Relaxed structures: Al5Sb3Te3

One point defect at a time was put into Al5Sb3Te3: Al vacancy (next to 4 Sb); Sb vacancy (site 2 of 2); Te-on-Sb antisite (site 2 of 2). The perfect cell has 44 atoms. Its lattice was held, and the atoms relaxed.

Al5Sb3Te3 (Pmm2), relaxed in r2SCAN:
{"group": "Pmm2", "cell": {"a": 4.301, "b": 12.904, "c": 6.162}, "sites": [["Al", "1a", 0, 0, 0.0011], ["Al", "2g", 0, 0.3408, 0.0122], ["Al", "2h", 0.5, 0.169, 0.5044], ["Sb", "1c", 0.5, 0, 0.2557], ["Sb", "2g", 0, 0.1719, 0.7588], ["Te", "1b", 0, 0.5, 0.7643], ["Te", "2h", 0.5, 0.3433, 0.2771]]}

Al5Sb3Te3 (Pmm2), relaxed in PBEsol:
{"group": "Pmm2", "cell": {"a": 4.275, "b": 12.818, "c": 6.1}, "sites": [["Al", "1a", 0, 0, 0.9997], ["Al", "2g", 0, 0.3428, 0.0131], ["Al", "2h", 0.5, 0.1708, 0.5032], ["Sb", "1c", 0.5, 0, 0.2561], ["Sb", "2g", 0, 0.1732, 0.7597], ["Te", "1b", 0, 0.5, 0.7538], ["Te", "2h", 0.5, 0.3486, 0.2823]]}

A neutral Al vacancy (next to 4 Sb) in Al5Sb3Te3 (Pmm2), 44-atom cell, relaxed in r2SCAN:
{"group": "Amm2", "cell": {"a": 12.904, "b": 17.202, "c": 12.323}, "sites": [["Al", "2a", 0, 0, 0.4995], ["Al", "4c", 0.3348, 0, 0.9982], ["Al", "4c", 0.338, 0, 0.4927], ["Al", "4d", 0, 0.2467, 0.9965], ["Al", "8f", 0.1636, 0.124, 0.7542], ["Al", "8f", 0.1668, 0.1207, 0.2415], ["Al", "8f", 0.3369, 0.2484, 0.4936], ["Sb", "4c", 0.1535, 0, 0.1042], ["Sb", "4c", 0.1711, 0, 0.6229], ["Sb", "4d", 0, 0.1124, 0.8864], ["Sb", "4d", 0, 0.1254, 0.3697], ["Sb", "8f", 0.1689, 0.2493, 0.6227], ["Te", "2b", 0.5, 0, 0.1192], ["Te", "2b", 0.5, 0, 0.6163], ["Te", "4e", 0.5, 0.248, 0.6159], ["Te", "8f", 0.3416, 0.124, 0.3593], ["Te", "8f", 0.3417, 0.1253, 0.8635]]}

A neutral Al vacancy (next to 4 Sb) in Al5Sb3Te3 (Pmm2), 44-atom cell, relaxed in PBEsol:
{"group": "Amm2", "cell": {"a": 12.818, "b": 17.1, "c": 12.199}, "sites": [["Al", "2a", 0, 0, 0.5001], ["Al", "4c", 0.3354, 0, 0.9992], ["Al", "4c", 0.3394, 0, 0.4921], ["Al", "4d", 0, 0.2459, 0.9955], ["Al", "8f", 0.1635, 0.1237, 0.757], ["Al", "8f", 0.1679, 0.1194, 0.2397], ["Al", "8f", 0.3378, 0.2475, 0.4934], ["Sb", "4c", 0.1484, 0, 0.0977], ["Sb", "4c", 0.172, 0, 0.6235], ["Sb", "4d", 0, 0.1073, 0.8925], ["Sb", "4d", 0, 0.1254, 0.3686], ["Sb", "8f", 0.1689, 0.2488, 0.623], ["Te", "2b", 0.5, 0, 0.1246], ["Te", "2b", 0.5, 0, 0.6209], ["Te", "4e", 0.5, 0.2459, 0.62], ["Te", "8f", 0.3458, 0.1255, 0.8621], ["Te", "8f", 0.3458, 0.1235, 0.3557]]}

A neutral Sb vacancy (site 2 of 2) in Al5Sb3Te3 (Pmm2), 44-atom cell, spin-polarized, relaxed in r2SCAN:
43
Lattice="-8.6012 0 -6.1616 8.6012 0 -6.1616 0 -12.9041 0" pbc="T T T"
Al 0 -8.498 -12.308
Al 0 -4.409 -12.264
Sb -2.119 -12.878 -10.755
Sb 2.119 -12.878 -10.755
Te -2.103 -8.549 -10.659
Te 2.103 -8.549 -10.659
Te -2.145 -4.442 -10.615
Te 2.145 -4.442 -10.615
Al -1.459 -10.756 -9.207
Al 1.459 -10.756 -9.207
Al -2.158 -2.165 -9.24
Al 2.158 -2.165 -9.24
Sb -3.971 -10.709 -7.731
Sb 3.971 -10.709 -7.731
Sb 0 -2.17 -7.67
Te -4.292 -6.479 -7.608
Te 0 -6.515 -7.555
Te 4.292 -6.479 -7.608
Sb -4.309 -2.194 -7.645
Sb 4.309 -2.194 -7.645
Al -4.287 -12.851 -6.15
Al 4.287 -12.851 -6.15
Al 0 -12.774 -6.247
Al -4.324 -8.58 -6.134
Al 4.324 -8.58 -6.134
Al -4.323 -4.396 -6.109
Al 4.323 -4.396 -6.109
Al 0 -4.342 -6.102
Al 0 -8.087 -5.6
Sb -2.131 -0.001 -4.604
Sb 2.131 -0.001 -4.604
Te -2.158 -4.426 -4.49
Te 2.158 -4.426 -4.49
Te -2.248 -8.514 -4.355
Te 2.248 -8.514 -4.355
Al -2.152 -2.183 -3.072
Al 2.152 -2.183 -3.072
Al -2.276 -10.805 -2.975
Al 2.276 -10.805 -2.975
Sb 0 -10.72 -1.498
Te 0 -6.434 -1.507
Sb 0 -2.256 -1.525
Al 0 -0.061 -0.027

A neutral Sb vacancy (site 2 of 2) in Al5Sb3Te3 (Pmm2), 44-atom cell, spin-polarized, relaxed in PBEsol:
43
Lattice="-8.55 0 -6.0996 8.55 0 -6.0996 0 -12.8179 0" pbc="T T T"
Al 0 -8.431 -12.155
Al 0 -4.41 -12.129
Sb -2.103 -12.784 -10.62
Sb 2.103 -12.784 -10.62
Te -2.087 -8.457 -10.486
Te 2.087 -8.457 -10.486
Te -2.135 -4.482 -10.473
Te 2.135 -4.482 -10.473
Al -2.145 -2.177 -9.149
Al 2.145 -2.177 -9.149
Al -1.442 -10.686 -9.047
Al 1.442 -10.686 -9.047
Sb -3.944 -10.625 -7.651
Sb 3.944 -10.625 -7.651
Te -4.277 -6.454 -7.583
Te 0 -6.477 -7.562
Te 4.277 -6.454 -7.583
Sb -4.299 -2.177 -7.57
Sb 0 -2.152 -7.579
Sb 4.299 -2.177 -7.57
Al 0 -12.573 -6.317
Al -4.268 -12.757 -6.082
Al 4.268 -12.757 -6.082
Al -4.309 -4.385 -6.056
Al 4.309 -4.385 -6.056
Al -4.306 -8.514 -6.045
Al 4.306 -8.514 -6.045
Al 0 -4.346 -6.039
Al 0 -8.09 -5.622
Sb -2.08 -12.796 -4.599
Sb 2.08 -12.796 -4.599
Te -2.152 -4.451 -4.425
Te 2.152 -4.451 -4.425
Te -2.232 -8.386 -4.279
Te 2.232 -8.386 -4.279
Al -2.125 -2.169 -3.073
Al 2.125 -2.169 -3.073
Al -2.264 -10.711 -2.959
Al 2.264 -10.711 -2.959
Sb 0 -10.634 -1.475
Te 0 -6.406 -1.535
Sb 0 -2.256 -1.504
Al 0 -0.058 -0.025

A neutral Te-on-Sb antisite (site 2 of 2) in Al5Sb3Te3 (Pmm2), 44-atom cell, relaxed in r2SCAN:
44
Lattice="-8.6012 0 -6.1616 8.6012 0 -6.1616 0 -12.9041 0" pbc="T T T"
Al 0 -8.498 -12.244
Al 0 -4.398 -12.249
Sb -2.14 -0.012 -10.749
Sb 2.14 -0.012 -10.749
Te -2.137 -8.453 -10.59
Te 2.137 -8.453 -10.59
Te -2.147 -4.432 -10.617
Te 2.147 -4.432 -10.617
Al -2.229 -10.725 -9.273
Al 2.229 -10.725 -9.273
Al -2.16 -2.191 -9.217
Al 2.16 -2.191 -9.217
Te 0 -10.674 -7.665
Sb -4.313 -2.225 -7.661
Sb 0 -2.23 -7.67
Sb 4.313 -2.225 -7.661
Sb -4.301 -10.681 -7.629
Sb 4.301 -10.681 -7.629
Te -4.309 -6.462 -7.62
Te 0 -6.461 -7.636
Te 4.309 -6.462 -7.62
Al -4.309 -0.011 -6.16
Al 4.309 -0.011 -6.16
Al -4.308 -8.495 -6.067
Al 4.308 -8.495 -6.067
Al -4.305 -4.404 -6.088
Al 0 -4.405 -6.082
Al 4.305 -4.404 -6.088
Al 0 -0.072 -6.111
Al 0 -8.417 -6.004
Sb -2.165 -12.89 -4.587
Sb 2.165 -12.89 -4.587
Te -2.15 -4.432 -4.461
Te 2.15 -4.432 -4.461
Te -2.161 -8.465 -4.431
Te 2.161 -8.465 -4.431
Al -2.14 -2.184 -3.07
Al 2.14 -2.184 -3.07
Al -2.155 -10.722 -3.046
Al 2.155 -10.722 -3.046
Sb 0 -10.679 -1.485
Te 0 -6.453 -1.461
Sb 0 -2.222 -1.498
Al 0 -0.004 -0.008

A neutral Te-on-Sb antisite (site 2 of 2) in Al5Sb3Te3 (Pmm2), 44-atom cell, relaxed in PBEsol:
44
Lattice="-8.55 0 -6.0996 8.55 0 -6.0996 0 -12.8179 0" pbc="T T T"
Al 0 -8.41 -12.114
Al 0 -4.399 -12.117
Sb -2.122 -0.014 -10.637
Sb 2.122 -0.014 -10.637
Te -2.135 -4.474 -10.479
Te 2.135 -4.474 -10.479
Te -2.12 -8.323 -10.45
Te 2.12 -8.323 -10.45
Al -2.214 -10.627 -9.188
Al 2.214 -10.627 -9.188
Al -2.15 -2.204 -9.13
Al 2.15 -2.204 -9.13
Te 0 -10.59 -7.578
Te -4.288 -6.419 -7.61
Te 0 -6.421 -7.631
Te 4.288 -6.419 -7.61
Sb -4.292 -2.227 -7.575
Sb 0 -2.236 -7.584
Sb 4.292 -2.227 -7.575
Sb -4.276 -10.59 -7.539
Sb 4.276 -10.59 -7.539
Al 0 -0.069 -6.059
Al -4.288 -0.011 -6.104
Al 4.288 -0.011 -6.104
Al -4.286 -8.406 -5.994
Al 4.286 -8.406 -5.994
Al -4.281 -4.403 -6.02
Al 0 -4.41 -6.014
Al 4.281 -4.403 -6.02
Al 0 -8.337 -5.948
Sb -2.155 -12.802 -4.54
Sb 2.155 -12.802 -4.54
Te -2.148 -8.338 -4.36
Te 2.148 -8.338 -4.36
Te -2.139 -4.475 -4.388
Te 2.139 -4.475 -4.388
Al -2.125 -2.196 -3.052
Al 2.125 -2.196 -3.052
Al -2.144 -10.622 -3.026
Al 2.144 -10.622 -3.026
Sb 0 -10.588 -1.464
Te 0 -6.408 -1.514
Sb 0 -2.226 -1.476
Al 0 -0.002 -0.02
